Relaxed structures: TiTa2Si6

Films of TiTa2Si6 with (001) faces were cut to different thicknesses. Each has the bulk's composition, and bare surfaces. Indices refer to the conventional cell of the ordered crystal (C222). On the hexagonal axes of the simpler crystal in which Ti and Ta aren't told apart, (001) is of the type {0001}. The in-plane lattice was held at the bulk's, and all atoms relaxed.

The (001) surface of TiTa2Si6 (C222), 6.6 Å film, relaxed in PBEsol (GPAW):
9
Lattice="4.7462 -0.0001 0 -2.3604 4.1031 0 0 0 17.3803" pbc="T T F"
Si 0.019 1.389 6.469
Si 2.367 2.714 6.469
Ta 2.373 0 6.58
Si 1.116 0.642 8.69
Ti -1.18 2.052 8.69
Si 1.27 3.461 8.69
Ta 1.193 2.051 10.8
Si 3.536 0.682 10.911
Si -1.15 3.421 10.911

The (001) surface of TiTa2Si6 (C222), 13.1 Å film, relaxed in PBEsol (GPAW):
18
Lattice="4.7462 -0.0001 0 -2.3604 4.1031 0 0 0 23.934" pbc="T T F"
Si 0.012 1.398 6.457
Si 2.374 2.705 6.457
Ta 2.373 0 6.557
Si 1.121 0.63 8.672
Ti -1.18 2.052 8.68
Si 1.265 3.473 8.672
Si 3.595 0.673 10.85
Ta 1.193 2.051 10.872
Si -1.209 3.43 10.85
Ta 2.373 0 13.062
Si -0.003 1.334 13.084
Si 2.389 2.769 13.084
Si 1.108 0.653 15.262
Ti -1.18 2.052 15.254
Si 1.278 3.45 15.262
Ta 1.193 2.051 17.377
Si 3.532 0.692 17.477
Si -1.146 3.411 17.477

The (001) surface of TiTa2Si6 (C222), 19.7 Å film, relaxed in PBEsol (GPAW):
27
Lattice="4.7462 -0.0001 0 -2.3604 4.1031 0 0 0 30.4876" pbc="T T F"
Ta 2.373 0 6.549
Si 0.008 1.402 6.452
Si 2.377 2.701 6.452
Si 1.122 0.63 8.665
Ti -1.18 2.052 8.678
Si 1.264 3.473 8.665
Si 3.594 0.673 10.845
Si -1.209 3.43 10.845
Ta 1.193 2.051 10.865
Ta 2.373 0 13.05
Si -0.01 1.334 13.073
Si 2.395 2.769 13.073
Si 1.12 0.644 15.244
Ti -1.18 2.052 15.244
Si 1.266 3.459 15.244
Si 3.598 0.679 17.414
Ta 1.193 2.051 17.437
Si -1.212 3.424 17.414
Ta 2.373 0 19.622
Si -0.003 1.334 19.643
Si 2.388 2.769 19.643
Si 1.108 0.653 21.822
Ti -1.18 2.052 21.81
Si 1.277 3.45 21.822
Ta 1.193 2.051 23.939
Si 3.53 0.697 24.035
Si -1.144 3.406 24.035
